Computed properties of Mg2Cd2HgSeTe4 (C2)

Mg2Cd2HgSeTe4 was built from Cd4HgSeTe4 (I-4; itself made from CdTe by substitution) by replacing 50% of the Cd by Mg in an ordered pattern.

VASP relaxed the cell in r2SCAN, with PBE PAW potentials (Mg, Se, Cd, Te, Hg), a 450 eV cutoff, Gaussian smearing of 0.02 eV. That geometry also served for the hybrid HSE06 (VASP). A copy was also relaxed with PBEsol (VASP).

Computing times, on virtual CPUs of a shared AMD EPYC server
Method | k-points | One run
r2SCAN (VASP) | 4×4×4 | not given
r2SCAN (GPAW) | 4×4×4 | 5 min on 8 CPUs
PBEsol (VASP) | 4×4×4 | not given
GLLB-SC (GPAW) | 4×4×4 | 3 min on 2 CPUs
TASK (GPAW) | 4×4×4 | 6.4 min on 2 CPUs
r2SCANh (VASP) | 3×3×3 | not given
HSE06 (VASP) | 3×3×3 | not given
One run is the wall time to compute the 10-atom cell from scratch, at fixed geometry with those k-points, plus any analysis of its bands, orbitals and charges, which differs between methods.

Spin-orbit coupling is left out of the properties listed below, though the crystal holds Hg and Te.

The crystal is monoclinic (C2). Its primitive cell in JSON:
{"lattice_angstrom": [[-5.0789, 5.0593, 3.2129], [5.0789, -5.0593, 3.2129], [5.0966, 5.0769, -3.2129]], "species": ["Se", "Cd", "Cd", "Mg", "Mg", "Te", "Te", "Te", "Te", "Hg"], "fractional": [[0.0086, 0.0086, 0.0], [0.8587, 0.5702, 0.9009], [0.6694, 0.9578, 0.0991], [0.0436, 0.1372, 0.7172], [0.42, 0.3264, 0.2828], [0.202, 0.5937, 0.8033], [0.6084, 0.7958, 0.4011], [0.3947, 0.2073, 0.5989], [0.7903, 0.3987, 0.1967], [0.2544, 0.7544, 0.5]]}

Method | Band gap (eV) | Formation energy (eV/atom) | Volume per atom (Å³) | Bulk modulus (GPa)
r2SCAN | 1.45 | −0.736 | 33.14 | 41
HSE06 | 1.78 | n/a | n/a | n/a
PBEsol | 0.94 | −0.556 | 32.49 | 41

In r2SCAN the gap is direct; the valence edge is mainly Te p. TASK in the program GPAW disagrees on the band gap, giving 2.30 eV.

At 0 K, PBEsol finds no imaginary vibration at the zone centre.